Relaxed structures from a DFT study of Mn on W's site in WSe2 (P63/mmc)

They can include metastable forms and reference structures, such as a clean host or a free molecule. Learned potentials proposed many of the starting structures, and made any amorphous part.

A periodic cell (MnSe36W17, charge -1, atomic moments summing to 2.1 μB), relaxed in r2SCAN+rVV10:
54
Lattice="9.9001 0 0 4.95 8.5737 0 0 0 13.1509" pbc="T T T"
Se 4.974 0.943 1.581
Se 3.27 3.794 1.638
Se 6.586 3.821 1.619
Se 4.952 6.643 1.611
Se 8.266 6.682 1.606
Se 11.55 6.696 1.592
Se 1.617 0.96 1.687
Se 8.35 1.013 1.725
Se 9.887 3.797 1.673
W 3.35 1.859 3.283
W 6.541 1.931 3.285
Mn 9.984 1.975 3.283
W 4.934 4.75 3.284
W 8.196 4.801 3.285
W 11.531 4.821 3.284
W 6.596 7.549 3.283
W 9.912 7.636 3.284
W 13.209 7.555 3.282
Se 8.351 1.012 4.842
Se 1.616 0.961 4.88
Se 3.269 3.794 4.929
Se 9.887 3.797 4.895
Se 4.971 0.942 4.988
Se 6.586 3.822 4.951
Se 4.951 6.644 4.955
Se 8.265 6.683 4.962
Se 11.552 6.697 4.975
Se 3.296 1.903 8.195
Se 6.6 1.903 8.195
Se 9.898 1.904 8.195
Se 4.946 4.76 8.196
Se 8.248 4.76 8.196
Se 11.546 4.761 8.195
Se 6.597 7.62 8.196
Se 9.899 7.621 8.198
Se 13.198 7.622 8.195
W 1.651 0.955 9.86
W 4.953 0.957 9.86
W 8.254 0.956 9.86
W 3.3 3.812 9.86
W 6.601 3.811 9.86
W 9.902 3.812 9.861
W 4.951 6.671 9.86
W 8.252 6.671 9.86
W 11.554 6.671 9.86
Se 3.296 1.902 11.525
Se 6.6 1.902 11.526
Se 9.898 1.903 11.525
Se 4.946 4.76 11.524
Se 8.247 4.76 11.524
Se 11.547 4.76 11.525
Se 6.596 7.62 11.524
Se 9.899 7.619 11.522
Se 13.199 7.621 11.525

A periodic cell (MnSe36W17, charge -1, atomic moments summing to 3.9 μB), relaxed in r2SCAN+rVV10:
54
Lattice="9.9001 0 0 4.95 8.5737 0 0 0 13.1509" pbc="T T T"
Se 4.947 0.94 1.584
Se 3.302 3.816 1.618
Se 6.607 3.822 1.624
Se 4.961 6.673 1.629
Se 8.281 6.683 1.568
Se 11.531 6.673 1.585
Se 1.631 0.955 1.694
Se 8.28 0.971 1.717
Se 9.891 3.796 1.69
W 3.364 1.917 3.284
W 6.511 1.918 3.285
Mn 9.941 1.94 3.283
W 4.952 4.764 3.284
W 11.587 4.812 3.284
W 8.204 4.855 3.286
W 6.668 7.533 3.282
W 13.157 7.539 3.282
W 9.89 7.616 3.284
Se 1.629 0.957 4.871
Se 8.281 0.971 4.85
Se 6.606 3.823 4.945
Se 9.891 3.798 4.881
Se 4.961 6.673 4.939
Se 4.945 0.939 4.986
Se 3.303 3.816 4.95
Se 8.28 6.686 5
Se 11.533 6.674 4.983
Se 3.296 1.904 8.195
Se 6.6 1.904 8.195
Se 9.898 1.904 8.194
Se 4.948 4.761 8.196
Se 8.249 4.76 8.196
Se 11.547 4.76 8.195
Se 6.597 7.62 8.196
Se 9.9 7.622 8.199
Se 13.199 7.621 8.194
W 1.651 0.956 9.859
W 4.953 0.959 9.86
W 8.254 0.956 9.86
W 3.301 3.813 9.86
W 6.603 3.812 9.86
W 9.903 3.812 9.86
W 4.952 6.672 9.859
W 8.252 6.671 9.86
W 11.555 6.67 9.86
Se 3.296 1.904 11.525
Se 6.6 1.903 11.525
Se 9.898 1.903 11.525
Se 4.948 4.761 11.524
Se 8.248 4.76 11.524
Se 11.548 4.76 11.525
Se 6.597 7.621 11.523
Se 9.901 7.62 11.52
Se 13.199 7.621 11.525

A periodic cell (MnSe36W17, charge -3, atomic moments summing to 3.8 μB), relaxed in r2SCAN+rVV10:
54
Lattice="9.9001 0 0 4.95 8.5737 0 0 0 13.1509" pbc="T T T"
Se 1.669 0.946 1.648
Se 4.967 0.941 1.569
Se 3.284 3.807 1.639
Se 6.606 3.824 1.627
Se 9.896 3.842 1.646
Se 4.962 6.664 1.628
Se 8.267 6.687 1.607
Se 11.543 6.69 1.582
Se 8.254 0.958 1.667
Mn 9.852 1.82 3.292
W 3.378 1.877 3.281
W 6.518 1.911 3.286
W 4.947 4.76 3.284
W 8.236 4.819 3.281
W 11.555 4.84 3.285
W 6.634 7.576 3.286
W 9.909 7.634 3.283
W 13.169 7.552 3.283
Se 1.666 0.944 4.913
Se 8.25 0.958 4.905
Se 3.284 3.806 4.928
Se 6.608 3.826 4.937
Se 9.9 3.839 4.925
Se 4.96 6.663 4.944
Se 4.96 0.94 4.998
Se 8.268 6.684 4.961
Se 11.546 6.694 4.985
Se 3.297 1.907 8.189
Se 6.603 1.904 8.191
Se 9.901 1.91 8.192
Se 4.951 4.765 8.19
Se 8.249 4.763 8.189
Se 11.55 4.762 8.188
Se 6.598 7.619 8.191
Se 9.901 7.624 8.195
Se 13.199 7.624 8.19
W 1.658 0.954 9.858
W 4.952 0.964 9.86
W 8.256 0.959 9.86
W 3.304 3.814 9.86
W 6.605 3.811 9.859
W 9.903 3.823 9.861
W 4.952 6.676 9.861
W 8.251 6.67 9.86
W 11.558 6.668 9.86
Se 3.297 1.906 11.532
Se 6.603 1.904 11.531
Se 9.903 1.907 11.527
Se 4.951 4.764 11.53
Se 8.247 4.763 11.53
Se 11.551 4.762 11.531
Se 6.6 7.622 11.529
Se 9.902 7.623 11.525
Se 13.199 7.625 11.529

A periodic cell (MnSe36W17, charge -3, atomic moments summing to 2.2 μB), relaxed in r2SCAN+rVV10:
54
Lattice="9.9001 0 0 4.95 8.5737 0 0 0 13.1509" pbc="T T T"
Se 4.959 0.941 1.576
Se 3.296 3.811 1.63
Se 6.601 3.826 1.622
Se 4.961 6.66 1.62
Se 8.272 6.681 1.602
Se 11.54 6.684 1.578
Se 1.617 0.972 1.693
Se 8.286 0.976 1.704
Se 9.901 3.771 1.698
W 3.37 1.893 3.286
W 6.519 1.925 3.287
Mn 9.903 1.908 3.278
W 4.952 4.763 3.285
W 8.219 4.815 3.288
W 11.572 4.832 3.286
W 13.175 7.543 3.282
W 6.627 7.568 3.282
W 9.909 7.626 3.285
Se 1.618 0.975 4.874
Se 8.284 0.974 4.868
Se 3.297 3.812 4.941
Se 6.601 3.827 4.948
Se 9.9 3.783 4.883
Se 4.96 6.663 4.947
Se 4.958 0.939 4.995
Se 8.27 6.687 4.968
Se 11.544 6.688 4.989
Se 3.288 1.913 8.199
Se 6.6 1.909 8.178
Se 9.913 1.909 8.187
Se 11.538 4.745 8.162
Se 4.957 4.761 8.185
Se 8.242 4.768 8.194
Se 6.594 7.612 8.181
Se 9.915 7.625 8.203
Se 13.189 7.631 8.209
W 1.649 0.932 9.858
W 4.97 0.979 9.859
W 8.255 0.999 9.859
W 3.285 3.84 9.859
W 6.6 3.79 9.86
W 9.912 3.815 9.86
W 11.553 6.604 9.859
W 4.962 6.66 9.86
W 8.246 6.682 9.859
Se 3.288 1.913 11.517
Se 6.601 1.909 11.541
Se 9.914 1.907 11.53
Se 4.957 4.761 11.534
Se 8.242 4.768 11.524
Se 6.596 7.615 11.538
Se 9.916 7.624 11.514
Se 13.19 7.631 11.508
Se 11.54 4.746 11.556

A periodic cell (MnSe36W17, charge -2, atomic moments summing to 3 μB), relaxed in r2SCAN+rVV10:
54
Lattice="9.9001 0 0 4.95 8.5737 0 0 0 13.1509" pbc="T T T"
Se 4.959 0.942 1.575
Se 3.297 3.812 1.628
Se 6.603 3.823 1.624
Se 4.96 6.66 1.62
Se 8.272 6.681 1.601
Se 11.539 6.684 1.581
Se 1.619 0.972 1.692
Se 8.287 0.975 1.701
Se 9.902 3.777 1.693
W 3.371 1.897 3.284
W 6.521 1.918 3.286
Mn 9.904 1.916 3.285
W 4.949 4.763 3.284
W 8.221 4.817 3.287
W 11.573 4.827 3.285
W 13.177 7.546 3.282
W 6.625 7.565 3.281
W 9.905 7.628 3.284
Se 1.616 0.975 4.871
Se 8.288 0.976 4.866
Se 3.297 3.812 4.941
Se 6.602 3.824 4.945
Se 9.9 3.782 4.881
Se 4.959 6.662 4.946
Se 4.956 0.94 4.994
Se 8.269 6.687 4.967
Se 11.543 6.688 4.986
Se 3.297 1.905 8.192
Se 6.602 1.903 8.192
Se 9.899 1.906 8.194
Se 4.949 4.762 8.193
Se 8.249 4.762 8.194
Se 11.549 4.761 8.193
Se 6.598 7.619 8.193
Se 9.901 7.622 8.197
Se 13.199 7.622 8.192
W 1.654 0.954 9.859
W 4.953 0.961 9.86
W 8.253 0.956 9.86
W 3.301 3.812 9.86
W 6.604 3.811 9.86
W 9.903 3.816 9.861
W 4.952 6.674 9.86
W 8.251 6.671 9.86
W 11.557 6.669 9.86
Se 3.297 1.904 11.528
Se 6.601 1.903 11.528
Se 9.9 1.904 11.526
Se 4.949 4.762 11.527
Se 8.247 4.762 11.526
Se 11.549 4.76 11.528
Se 6.599 7.621 11.527
Se 9.901 7.622 11.522
Se 13.199 7.623 11.528

A periodic cell (MnSe36W17, charge -2, atomic moments summing to 4.7 μB), relaxed in r2SCAN+rVV10:
54
Lattice="9.9001 0 0 4.95 8.5737 0 0 0 13.1509" pbc="T T T"
Se 4.949 0.942 1.581
Se 3.293 3.811 1.627
Se 6.617 3.822 1.632
Se 4.963 6.672 1.629
Se 8.274 6.691 1.581
Se 11.535 6.679 1.587
Se 1.671 0.931 1.652
Se 8.251 0.954 1.688
Se 9.889 3.847 1.654
W 3.359 1.902 3.283
W 6.508 1.907 3.286
Mn 9.869 1.855 3.288
W 4.953 4.763 3.284
W 11.57 4.819 3.285
W 8.237 4.859 3.283
W 13.16 7.541 3.283
W 6.66 7.553 3.285
W 9.895 7.622 3.284
Se 1.669 0.93 4.912
Se 8.25 0.955 4.882
Se 3.293 3.81 4.941
Se 6.619 3.822 4.935
Se 9.892 3.847 4.918
Se 4.962 6.671 4.941
Se 4.946 0.94 4.987
Se 8.275 6.69 4.987
Se 11.537 6.68 4.981
Se 3.299 1.905 8.192
Se 6.601 1.906 8.194
Se 9.9 1.907 8.192
Se 4.948 4.763 8.193
Se 8.251 4.762 8.192
Se 11.547 4.762 8.19
Se 6.598 7.622 8.194
Se 9.9 7.623 8.197
Se 13.201 7.623 8.193
W 1.655 0.958 9.859
W 4.952 0.96 9.86
W 8.256 0.959 9.86
W 3.302 3.814 9.86
W 6.604 3.816 9.86
W 9.904 3.817 9.86
W 4.954 6.672 9.86
W 8.252 6.67 9.86
W 11.556 6.67 9.859
Se 3.298 1.905 11.529
Se 6.602 1.905 11.526
Se 9.901 1.906 11.527
Se 4.949 4.762 11.527
Se 8.25 4.762 11.528
Se 11.548 4.763 11.528
Se 6.6 7.623 11.526
Se 9.901 7.62 11.522
Se 13.201 7.623 11.525

A periodic cell (MnSe36W17, atomic moments summing to 1.3 μB), relaxed in r2SCAN+rVV10:
54
Lattice="9.9001 0 0 4.95 8.5737 0 0 0 13.1509" pbc="T T T"
Se 4.957 0.95 1.605
Se 3.292 3.806 1.635
Se 6.615 3.814 1.629
Se 4.958 6.651 1.614
Se 8.271 6.692 1.594
Se 11.546 6.691 1.598
Se 1.599 0.971 1.704
Se 8.338 0.992 1.723
Se 9.902 3.806 1.681
W 3.335 1.895 3.29
W 6.566 1.914 3.291
Mn 9.932 1.979 3.291
W 4.952 4.756 3.29
W 8.227 4.825 3.29
W 11.561 4.816 3.29
W 6.604 7.541 3.29
W 9.903 7.63 3.29
W 13.207 7.552 3.289
Se 1.599 0.97 4.878
Se 8.339 0.991 4.858
Se 3.292 3.807 4.945
Se 9.903 3.807 4.899
Se 4.957 0.949 4.975
Se 6.615 3.814 4.952
Se 4.957 6.651 4.965
Se 8.271 6.692 4.986
Se 11.547 6.692 4.981
Se 3.31 1.911 8.197
Se 6.613 1.91 8.197
Se 9.912 1.911 8.198
Se 4.961 4.767 8.2
Se 8.262 4.768 8.199
Se 11.561 4.769 8.198
Se 6.611 7.628 8.199
Se 9.912 7.629 8.201
Se 13.212 7.629 8.198
W 1.665 0.964 9.861
W 4.966 0.965 9.861
W 8.268 0.964 9.861
W 3.315 3.819 9.861
W 6.617 3.819 9.861
W 9.916 3.82 9.861
W 4.966 6.679 9.861
W 8.266 6.679 9.861
W 11.568 6.678 9.861
Se 3.31 1.91 11.525
Se 6.613 1.91 11.525
Se 9.912 1.911 11.524
Se 4.961 4.767 11.522
Se 8.262 4.768 11.523
Se 11.561 4.768 11.524
Se 6.611 7.628 11.524
Se 9.913 7.628 11.521
Se 13.213 7.628 11.524

A periodic cell (MnSe36W17, atomic moments summing to 3 μB), relaxed in r2SCAN+rVV10:
54
Lattice="9.9001 0 0 4.95 8.5737 0 0 0 13.1509" pbc="T T T"
Se 4.979 0.948 1.593
Se 3.282 3.8 1.635
Se 6.599 3.826 1.617
Se 4.965 6.656 1.618
Se 8.287 6.688 1.582
Se 11.558 6.693 1.599
Se 1.635 0.948 1.694
Se 8.347 1.008 1.732
Se 9.886 3.815 1.679
W 3.353 1.873 3.286
W 6.553 1.94 3.288
Mn 10.012 1.995 3.286
W 4.948 4.758 3.287
W 8.188 4.836 3.288
W 11.547 4.817 3.287
W 6.644 7.527 3.286
W 9.917 7.634 3.287
W 13.209 7.558 3.286
Se 8.348 1.007 4.842
Se 1.633 0.948 4.878
Se 3.282 3.8 4.938
Se 9.886 3.816 4.896
Se 4.977 0.947 4.982
Se 6.598 3.827 4.958
Se 4.965 6.657 4.954
Se 8.286 6.688 4.992
Se 11.559 6.694 4.975
Se 3.308 1.909 8.199
Se 6.613 1.91 8.199
Se 9.91 1.911 8.199
Se 4.958 4.767 8.201
Se 8.26 4.767 8.2
Se 11.559 4.767 8.199
Se 6.61 7.627 8.2
Se 9.912 7.628 8.203
Se 13.21 7.628 8.199
W 1.663 0.963 9.863
W 4.965 0.964 9.863
W 8.266 0.963 9.863
W 3.312 3.819 9.863
W 6.615 3.819 9.863
W 9.915 3.819 9.863
W 4.964 6.678 9.862
W 8.264 6.678 9.863
W 11.567 6.678 9.863
Se 3.308 1.909 11.526
Se 6.612 1.91 11.526
Se 9.91 1.911 11.526
Se 4.958 4.768 11.524
Se 8.26 4.768 11.524
Se 11.559 4.768 11.526
Se 6.609 7.627 11.525
Se 9.912 7.627 11.523
Se 13.211 7.628 11.526

A periodic cell (MnSe36W17, charge -2, atomic moments summing to 3 μB), relaxed in r2SCAN+rVV10:
54
Lattice="9.9001 0 0 4.95 8.5737 0 0 0 13.1509" pbc="T T T"
Se 1.734 0.914 1.598
Se 4.988 0.918 1.563
Se 8.249 0.936 1.618
Se 3.318 3.808 1.611
Se 6.616 3.823 1.595
Se 8.305 6.632 1.584
Se 11.555 6.635 1.564
Se 4.984 6.682 1.614
Se 9.918 3.734 1.674
Mn 9.93 1.651 3.212
W 3.397 1.897 3.259
W 6.549 1.928 3.257
W 4.969 4.76 3.261
W 8.23 4.767 3.276
W 11.588 4.792 3.276
W 6.7 7.595 3.253
W 9.938 7.586 3.261
W 13.156 7.573 3.252
Se 1.719 0.933 4.901
Se 8.274 0.955 4.864
Se 3.323 3.804 4.919
Se 6.606 3.818 4.936
Se 9.914 3.803 4.923
Se 4.983 6.692 4.896
Se 8.294 6.654 4.94
Se 4.988 0.92 4.953
Se 11.568 6.657 4.959
Se 3.299 1.904 8.168
Se 6.601 1.905 8.169
Se 9.899 1.903 8.165
Se 4.948 4.764 8.166
Se 8.251 4.759 8.164
Se 11.546 4.758 8.162
Se 6.598 7.619 8.167
Se 9.899 7.62 8.171
Se 13.2 7.62 8.168
W 1.653 0.954 9.832
W 4.954 0.956 9.834
W 8.255 0.955 9.833
W 3.3 3.814 9.832
W 6.603 3.814 9.832
W 9.904 3.812 9.832
W 4.954 6.67 9.834
W 8.252 6.666 9.832
W 11.555 6.665 9.833
Se 3.298 1.903 11.498
Se 6.602 1.904 11.498
Se 9.9 1.903 11.499
Se 4.948 4.761 11.498
Se 8.251 4.757 11.501
Se 11.545 4.757 11.502
Se 6.601 7.619 11.498
Se 9.899 7.615 11.495
Se 13.199 7.619 11.499

A periodic cell (MnSe36W17, charge -2, atomic moments summing to 4.7 μB), relaxed in r2SCAN+rVV10:
54
Lattice="9.9001 0 0 4.95 8.5737 0 0 0 13.1509" pbc="T T T"
Se 5.017 0.911 1.513
Se 11.579 6.705 1.541
Se 1.703 0.937 1.648
Se 8.275 0.948 1.627
Se 3.276 3.77 1.643
Se 6.624 3.804 1.605
Se 9.923 3.824 1.63
Se 4.98 6.64 1.601
Se 8.29 6.676 1.581
Mn 9.873 1.641 3.277
W 3.462 1.793 3.26
W 6.542 1.888 3.262
W 4.963 4.738 3.26
W 8.252 4.802 3.253
W 11.538 4.888 3.255
W 6.65 7.557 3.265
W 9.946 7.63 3.26
W 13.207 7.551 3.263
Se 1.71 0.93 4.884
Se 8.265 0.94 4.907
Se 3.273 3.771 4.873
Se 6.628 3.807 4.911
Se 9.925 3.804 4.871
Se 4.979 6.635 4.925
Se 8.295 6.667 4.937
Se 5.014 0.909 5.008
Se 11.575 6.697 4.978
Se 3.3 1.904 8.166
Se 6.603 1.904 8.168
Se 9.901 1.907 8.165
Se 4.948 4.759 8.165
Se 8.252 4.759 8.162
Se 11.547 4.759 8.162
Se 6.599 7.618 8.167
Se 9.9 7.618 8.171
Se 13.202 7.62 8.166
W 1.655 0.955 9.831
W 4.954 0.956 9.832
W 8.258 0.956 9.832
W 3.301 3.812 9.832
W 6.605 3.814 9.832
W 9.903 3.816 9.834
W 4.953 6.668 9.832
W 8.252 6.665 9.832
W 11.557 6.667 9.832
Se 3.299 1.903 11.499
Se 6.603 1.903 11.498
Se 9.902 1.904 11.499
Se 4.948 4.76 11.5
Se 8.251 4.759 11.502
Se 11.548 4.76 11.502
Se 6.599 7.619 11.497
Se 9.9 7.617 11.494
Se 13.202 7.62 11.497

A periodic cell (MnSe76W37, charge -1, atomic moments summing to 2.1 μB), relaxed in r2SCAN+rVV10:
114
Lattice="-11.5501 -8.5737 0 -13.2001 5.7158 0 -6.6001 0 -13.1509" pbc="T T T"
Se -16.529 -7.623 -11.47
Se -24.753 -4.769 -11.524
Se -18.166 -4.779 -11.476
Se -14.868 -4.773 -11.515
Se -21.47 -4.75 -11.537
Se -26.391 -1.918 -11.543
Se -23.106 -1.898 -11.525
Se -19.801 -1.892 -11.541
Se -16.502 -1.891 -11.542
Se -13.196 -1.906 -11.523
Se -9.897 -1.896 -11.542
Se -11.537 0.949 -11.544
Se -24.755 0.957 -11.527
Se -21.46 0.953 -11.526
Se -18.148 0.95 -11.523
Se -14.843 0.951 -11.525
Se -19.799 3.787 -11.54
Se -16.49 3.804 -11.543
Se -8.151 1.009 -11.429
W -14.818 -6.701 -9.864
Mn -18.056 -6.603 -9.863
W -26.4 -3.809 -9.864
W -23.106 -3.805 -9.864
W -19.864 -3.769 -9.864
W -16.513 -3.766 -9.864
W -13.205 -3.812 -9.864
W -24.759 -0.952 -9.863
W -18.145 -0.953 -9.864
W -14.853 -0.953 -9.864
W -8.236 -1.01 -9.864
W -21.444 -0.948 -9.864
W -11.539 -0.944 -9.864
W -23.108 1.921 -9.864
W -19.802 1.902 -9.864
W -16.49 1.913 -9.864
W -13.184 1.891 -9.864
W -9.94 1.942 -9.864
W -18.149 4.684 -9.864
Se -16.529 -7.623 -8.257
Se -18.166 -4.778 -8.251
Se -8.152 1.008 -8.299
Se -14.868 -4.773 -8.213
Se -11.555 -4.759 -8.2
Se -21.47 -4.75 -8.19
Se -26.392 -1.918 -8.184
Se -23.106 -1.898 -8.203
Se -19.8 -1.892 -8.187
Se -16.502 -1.891 -8.185
Se -13.196 -1.906 -8.204
Se -9.897 -1.896 -8.185
Se -11.537 0.949 -8.183
Se -21.46 0.953 -8.202
Se -18.148 0.951 -8.204
Se -14.843 0.951 -8.202
Se -19.799 3.787 -8.188
Se -16.49 3.804 -8.184
Se -13.203 3.805 -8.204
Se -18.148 -6.668 -4.955
Se -14.85 -6.669 -4.955
Se -11.55 -6.667 -4.954
Se -23.101 -3.81 -4.953
Se -19.799 -3.811 -4.955
Se -16.5 -3.811 -4.956
Se -13.2 -3.811 -4.954
Se -9.899 -3.81 -4.953
Se -21.45 -0.952 -4.952
Se -18.15 -0.952 -4.953
Se -14.849 -0.952 -4.953
Se -11.549 -0.953 -4.955
Se -4.949 -0.95 -4.954
Se -8.249 -0.95 -4.956
Se -19.8 1.905 -4.953
Se -16.5 1.907 -4.952
Se -13.2 1.907 -4.953
Se -9.897 1.905 -4.957
Se -14.85 4.764 -4.952
W -13.2 -7.62 -3.288
W -21.451 -4.764 -3.289
W -18.151 -4.764 -3.289
W -14.85 -4.764 -3.288
W -11.55 -4.763 -3.288
W -8.251 -4.764 -3.286
W -23.101 -1.905 -3.287
W -19.801 -1.906 -3.287
W -16.501 -1.906 -3.289
W -13.2 -1.907 -3.288
W -9.899 -1.905 -3.289
W -6.6 -1.905 -3.289
W -18.151 0.953 -3.287
W -14.85 0.952 -3.288
W -11.549 0.952 -3.29
W -8.249 0.953 -3.289
W -4.95 0.953 -3.287
W -16.5 3.811 -3.287
W -13.201 3.811 -3.286
Se -14.847 -6.668 -1.62
Se -11.549 -6.667 -1.621
Se -23.099 -3.809 -1.621
Se -19.8 -3.811 -1.623
Se -16.5 -3.81 -1.623
Se -13.199 -3.811 -1.621
Se -9.901 -3.81 -1.62
Se -6.6 -3.809 -1.622
Se -21.451 -0.953 -1.619
Se -18.15 -0.952 -1.623
Se -14.85 -0.952 -1.623
Se -11.549 -0.952 -1.624
Se -8.249 -0.952 -1.624
Se -4.95 -0.952 -1.621
Se -16.499 1.907 -1.622
Se -13.199 1.905 -1.622
Se -9.899 1.906 -1.624
Se -6.599 1.906 -1.622
Se -14.849 4.767 -1.619

A periodic cell (MnSe76W37, charge +1), relaxed in r2SCAN+rVV10:
114
Lattice="-11.5501 -8.5737 0 -13.2001 5.7158 0 -6.6001 0 -13.1509" pbc="T T T"
Se -16.562 -7.587 -11.461
Se -24.749 -4.764 -11.526
Se -21.448 -4.764 -11.529
Se -18.152 -4.833 -11.461
Se -14.854 -4.765 -11.53
Se -26.404 -1.909 -11.531
Se -23.103 -1.905 -11.526
Se -19.797 -1.905 -11.532
Se -16.506 -1.906 -11.532
Se -13.201 -1.906 -11.526
Se -9.901 -1.9 -11.531
Se -11.546 0.949 -11.532
Se -24.75 0.955 -11.526
Se -21.45 0.951 -11.526
Se -18.15 0.954 -11.526
Se -14.85 0.952 -11.524
Se -8.188 0.989 -11.461
Se -19.801 3.813 -11.53
Se -16.499 3.814 -11.532
Mn -18.153 -6.67 -9.863
W -14.845 -6.669 -9.863
W -26.402 -3.811 -9.863
W -23.098 -3.812 -9.863
W -19.805 -3.804 -9.863
W -16.498 -3.806 -9.863
W -13.204 -3.813 -9.863
W -24.756 -0.952 -9.863
W -21.45 -0.957 -9.863
W -18.151 -0.955 -9.863
W -14.854 -0.958 -9.863
W -11.549 -0.952 -9.863
W -8.252 -0.958 -9.863
W -23.098 1.909 -9.864
W -19.801 1.908 -9.864
W -16.502 1.909 -9.864
W -13.194 1.904 -9.864
W -9.905 1.906 -9.863
W -18.147 4.756 -9.863
Se -16.562 -7.587 -8.266
Se -18.152 -4.833 -8.266
Se -8.189 0.988 -8.265
Se -21.448 -4.764 -8.197
Se -14.854 -4.766 -8.197
Se -11.549 -4.761 -8.201
Se -26.404 -1.909 -8.196
Se -23.103 -1.905 -8.201
Se -19.797 -1.905 -8.195
Se -16.506 -1.906 -8.195
Se -13.202 -1.906 -8.201
Se -9.901 -1.901 -8.196
Se -11.546 0.949 -8.195
Se -21.45 0.951 -8.201
Se -18.15 0.954 -8.201
Se -14.85 0.952 -8.202
Se -19.8 3.813 -8.197
Se -16.499 3.814 -8.195
Se -13.199 3.809 -8.201
Se -14.852 -6.669 -4.951
Se -11.55 -6.668 -4.953
Se -23.099 -3.811 -4.951
Se -19.798 -3.811 -4.95
Se -13.201 -3.81 -4.951
Se -9.899 -3.81 -4.951
Se -21.449 -0.952 -4.951
Se -18.15 -0.952 -4.95
Se -14.85 -0.953 -4.95
Se -8.25 -0.95 -4.95
Se -4.95 -0.951 -4.95
Se -16.5 1.906 -4.95
Se -13.2 1.906 -4.95
Se -9.898 1.904 -4.95
Se -14.85 4.763 -4.95
Se -18.15 -6.669 -4.946
Se -16.501 -3.811 -4.95
Se -11.55 -0.952 -4.95
Se -19.8 1.906 -4.95
W -13.199 -7.621 -3.29
W -21.449 -4.763 -3.288
W -18.149 -4.763 -3.285
W -14.85 -4.763 -3.288
W -11.549 -4.763 -3.291
W -8.25 -4.763 -3.288
W -23.1 -1.905 -3.291
W -19.8 -1.905 -3.288
W -16.5 -1.905 -3.288
W -13.2 -1.905 -3.288
W -9.9 -1.905 -3.288
W -6.6 -1.904 -3.288
W -18.149 0.953 -3.288
W -14.85 0.953 -3.288
W -11.549 0.954 -3.287
W -8.25 0.953 -3.285
W -4.95 0.953 -3.285
W -16.5 3.811 -3.288
W -13.199 3.811 -3.288
Se -14.848 -6.669 -1.625
Se -11.549 -6.668 -1.63
Se -23.099 -3.808 -1.626
Se -19.801 -3.81 -1.625
Se -16.499 -3.81 -1.625
Se -13.198 -3.811 -1.626
Se -9.902 -3.811 -1.626
Se -6.6 -3.811 -1.626
Se -21.451 -0.954 -1.626
Se -18.15 -0.952 -1.625
Se -14.85 -0.953 -1.626
Se -11.55 -0.953 -1.626
Se -8.25 -0.953 -1.624
Se -4.95 -0.953 -1.625
Se -16.5 1.906 -1.625
Se -13.2 1.906 -1.626
Se -9.901 1.906 -1.624
Se -6.6 1.905 -1.622
Se -14.85 4.765 -1.625
